Relaxed structures: In3Al5PAs7

In In3Al5PAs7, every In atom was replaced by Ga or Sb. Each began in the structure of In3Al5PAs7, and the atoms and the lattice relaxed within its symmetry.

In3Al5PAs7 (R3m), relaxed in PBEsol (VASP):
{"group": "R3m", "cell": {"a": 4.102, "c": 80.648}, "sites": [["Al", "3a", 0, 0, 0.2516], ["Al", "3a", 0, 0, 0.3723], ["Al", "3a", 0, 0, 0.5022], ["Al", "3a", 0, 0, 0.6252], ["Al", "3a", 0, 0, 0.9987], ["As", "3a", 0, 0, 0.0937], ["As", "3a", 0, 0, 0.2213], ["As", "3a", 0, 0, 0.3418], ["As", "3a", 0, 0, 0.4719], ["As", "3a", 0, 0, 0.5946], ["As", "3a", 0, 0, 0.7152], ["As", "3a", 0, 0, 0.9682], ["In", "3a", 0, 0, 0.1261], ["In", "3a", 0, 0, 0.7479], ["In", "3a", 0, 0, 0.8755], ["P", "3a", 0, 0, 0.8438]]}

Ga3Al5PAs7 (R3m), relaxed in PBEsol (VASP):
{"group": "R3m", "cell": {"a": 3.993, "c": 78.257}, "sites": [["Al", "3a", 0, 0, 0.0001], ["Al", "3a", 0, 0, 0.3755], ["Al", "3a", 0, 0, 0.499], ["Al", "3a", 0, 0, 0.6247], ["Al", "3a", 0, 0, 0.7508], ["As", "3a", 0, 0, 0.0315], ["As", "3a", 0, 0, 0.2808], ["As", "3a", 0, 0, 0.4069], ["As", "3a", 0, 0, 0.5304], ["As", "3a", 0, 0, 0.6561], ["As", "3a", 0, 0, 0.7822], ["As", "3a", 0, 0, 0.9056], ["Ga", "3a", 0, 0, 0.1262], ["Ga", "3a", 0, 0, 0.2494], ["Ga", "3a", 0, 0, 0.8743], ["P", "3a", 0, 0, 0.1564]]}

Sb3Al5PAs7 (R3m), unstable to distortion according to a learned potential, relaxed in PBEsol (VASP):
{"group": "R3m", "cell": {"a": 3.97, "c": 90.272}, "sites": [["Al", "3a", 0, 0, 0.0035], ["Al", "3a", 0, 0, 0.3734], ["Al", "3a", 0, 0, 0.4964], ["Al", "3a", 0, 0, 0.6336], ["Al", "3a", 0, 0, 0.7432], ["As", "3a", 0, 0, 0.0309], ["As", "3a", 0, 0, 0.2912], ["As", "3a", 0, 0, 0.4008], ["As", "3a", 0, 0, 0.5249], ["As", "3a", 0, 0, 0.661], ["As", "3a", 0, 0, 0.771], ["As", "3a", 0, 0, 0.9091], ["P", "3a", 0, 0, 0.1573], ["Sb", "3a", 0, 0, 0.1206], ["Sb", "3a", 0, 0, 0.2589], ["Sb", "3a", 0, 0, 0.8742]]}

Ga3Al5PAs7 (R3m), held on the lattice of In3Al5PAs7, relaxed in r2SCAN (VASP):
{"group": "R3m", "cell": {"a": 4.104, "c": 80.776}, "sites": [["Al", "3a", 0, 0, 0.0001], ["Al", "3a", 0, 0, 0.3754], ["Al", "3a", 0, 0, 0.499], ["Al", "3a", 0, 0, 0.6248], ["Al", "3a", 0, 0, 0.7507], ["As", "3a", 0, 0, 0.0315], ["As", "3a", 0, 0, 0.281], ["As", "3a", 0, 0, 0.4068], ["As", "3a", 0, 0, 0.5304], ["As", "3a", 0, 0, 0.6562], ["As", "3a", 0, 0, 0.782], ["As", "3a", 0, 0, 0.9057], ["Ga", "3a", 0, 0, 0.1261], ["Ga", "3a", 0, 0, 0.2496], ["Ga", "3a", 0, 0, 0.8744], ["P", "3a", 0, 0, 0.1563]]}

Ga3Al5PAs7 (R3m), held on the lattice of In3Al5PAs7, relaxed in PBEsol (VASP):
{"group": "R3m", "cell": {"a": 4.102, "c": 80.639}, "sites": [["Al", "3a", 0, 0, 0.2492], ["Al", "3a", 0, 0, 0.3753], ["Al", "3a", 0, 0, 0.501], ["Al", "3a", 0, 0, 0.6245], ["Al", "3a", 0, 0, 0.9999], ["As", "3a", 0, 0, 0.0944], ["As", "3a", 0, 0, 0.2178], ["As", "3a", 0, 0, 0.3438], ["As", "3a", 0, 0, 0.4696], ["As", "3a", 0, 0, 0.5931], ["As", "3a", 0, 0, 0.7191], ["As", "3a", 0, 0, 0.9685], ["Ga", "3a", 0, 0, 0.1257], ["Ga", "3a", 0, 0, 0.7505], ["Ga", "3a", 0, 0, 0.8738], ["P", "3a", 0, 0, 0.8437]]}
